WMoGe (P3m1)

WMoGe was derived from WMoC (P3m1; itself made from Mo2C by substitution) by replacing C by Ge.

PBEsol: plane-wave DFT, gave the structure
PET-OMat-S: machine-learned potential, relaxed for itself

Computing times, on virtual CPUs of a shared Intel Xeon (Granite Rapids) server
Method | k-points | One run
PBEsol | 11×11×7 | 26 s on 1 CPU
r2SCAN | 11×11×7 | 54 s on 1 CPU
PET-OMat-S | n/a | under 1 s on 1 CPU
One run is the wall time to compute the 3-atom cell from scratch, at fixed geometry with those k-points, plus any analysis of its bands, orbitals and charges, which differs between methods.

The cell's proportions changed by 44% as it relaxed. A machine-learned potential finds that this structure, once disturbed, distorts and gains at least 148 meV per atom. The plasma energy is the unscreened one, from the bands' slopes on the Fermi surface, which was sampled on a fine grid of its own, and not on the k-mesh. It is not the plasmon's energy, which is shifted by transitions between bands. Among metals that have been measured, Drude fits to optical data mostly come within 10% of such values for simple and noble metals. They are up to about 40% lower for transition metals and their compounds, and lower still for strongly correlated ones. The mean over directions is a root mean square. Spin-orbit coupling can matter with W: in tests on metals with 5d elements, it lowered the plasma energy by 5% typically and 17% at most. The product ρλ of resistivity and mean free path follows from the Fermi surface alone, which was sampled on a fine grid of its own, and not on the k-mesh. It assumes one mean free path λ for all electrons, and gives neither ρ nor λ by itself. The smaller it is, the less resistivity a thin film's or wire's surfaces add. As a guide to real films it is rough: among metals that have been measured, fits to resistivity against thickness match it for some, and are larger for most, at times tenfold. The mean over directions is a harmonic one, and can be far from the value in any one direction: here the values in the basal plane and along c differ by a factor of up to 1.8. Spin-orbit coupling can matter with W: in tests on W and Pt, it raised ρλ by 10 to 25%.

Trigonal, P3m1 (No. 156), with a = 2.898 Å, c = 6.352 Å
Ge 1a (0, 0, 0.502)
Mo 1c (2/3, 1/3, 0.829)
W 1b (1/3, 2/3, 0.169)

Property | PBEsol | PET-OMat-S
Formation energy (eV/atom) | 0.272 | 0.296
Volume per atom (Å³) | 15.40 | 15.97
Drude plasma energy (mean over directions), in eV | 3.98 | n/a
Resistivity times mean free path, ρλ (mean over directions), in 10⁻¹⁶ Ω m² | 12.7 | n/a

It has no band gap in PBEsol, and the states at the Fermi level are mainly Mo d and W d.

At 0 K, PBEsol finds it unstable against strain. In PBEsol it is unstable against its elements.